Relaxed structures: CrPd2

Biaxial strain was applied to CrPd2 in the (001) plane. Positive strain is tensile. The atoms and the rest of the lattice relaxed, so that the only stress is the imposed one.

CrPd2 (P21/m), -2.4% biaxial strain in the (001) plane, spin-polarized, relaxed in PBEsol (VASP):
{"group": "P2_1/m", "cell": {"a": 3.67, "b": 3.813, "c": 6.172, "beta": 107.14}, "sites": [["Cr", "2e", 0.082, 0.75, 0.1664], ["Pd", "2e", 0.2521, 0.25, 0.5075], ["Pd", "2e", 0.4213, 0.75, 0.8418]]}

CrPd2 (P21/m), -1.2% biaxial strain in the (001) plane, spin-polarized, relaxed in PBEsol (VASP):
{"group": "P2_1/m", "cell": {"a": 3.715, "b": 3.86, "c": 6.102, "beta": 107.57}, "sites": [["Cr", "2e", 0.0815, 0.75, 0.1655], ["Pd", "2e", 0.2517, 0.25, 0.5072], ["Pd", "2e", 0.4208, 0.75, 0.8415]]}

CrPd2 (P21/m), +1.2% biaxial strain in the (001) plane, spin-polarized, relaxed in PBEsol (VASP):
{"group": "P2_1/m", "cell": {"a": 3.805, "b": 3.954, "c": 5.964, "beta": 108.46}, "sites": [["Cr", "2e", 0.0806, 0.75, 0.1642], ["Pd", "2e", 0.2512, 0.25, 0.5068], ["Pd", "2e", 0.4202, 0.75, 0.8412]]}

CrPd2 (P21/m), +2.4% biaxial strain in the (001) plane, spin-polarized, relaxed in PBEsol (VASP):
{"group": "P2_1/m", "cell": {"a": 3.85, "b": 4.0, "c": 5.893, "beta": 108.92}, "sites": [["Cr", "2e", 0.08, 0.25, 0.1637], ["Pd", "2e", 0.2512, 0.75, 0.5068], ["Pd", "2e", 0.42, 0.25, 0.8411]]}

CrPd2 (P21/m), +2.4% biaxial strain in the (001) plane, other dimensions held, spin-polarized, relaxed in PBEsol (VASP):
{"group": "P2_1/m", "cell": {"a": 3.85, "b": 4.0, "c": 6.047, "beta": 108.45}, "sites": [["Cr", "2e", 0.0807, 0.75, 0.166], ["Pd", "2e", 0.2513, 0.25, 0.5071], ["Pd", "2e", 0.4207, 0.75, 0.8413]]}
